Relaxed structures: SnGe

In SnGe, every Sn atom was replaced by Si, Ga or Pd. Each began in the structure of SnGe, and the atoms and the lattice relaxed within its symmetry.

GaGe (P63mc), unstable to distortion according to a learned potential, relaxed in PBEsol (Quantum ESPRESSO):
{"group": "P6_3mc", "cell": {"a": 3.749, "c": 7.307}, "sites": [["Ga", "2b", "1/3", "2/3", 0.0221], ["Ge", "2b", "1/3", "2/3", 0.3539]]}

PdGe (P63/mmc), unstable to distortion according to a learned potential, relaxed in PBEsol (Quantum ESPRESSO):
{"group": "P6_3/mmc", "cell": {"a": 4.312, "c": 4.907}, "sites": [["Ge", "2c", "1/3", "2/3", 0.25], ["Pd", "2d", "1/3", "2/3", 0.75]]}

GaGe (P63mc), held on the lattice of SnGe, relaxed in PBEsol (Quantum ESPRESSO):
{"group": "P6_3mc", "cell": {"a": 4.307, "c": 7.082}, "sites": [["Ga", "2b", "1/3", "2/3", 0.004], ["Ge", "2b", "1/3", "2/3", 0.372]]}
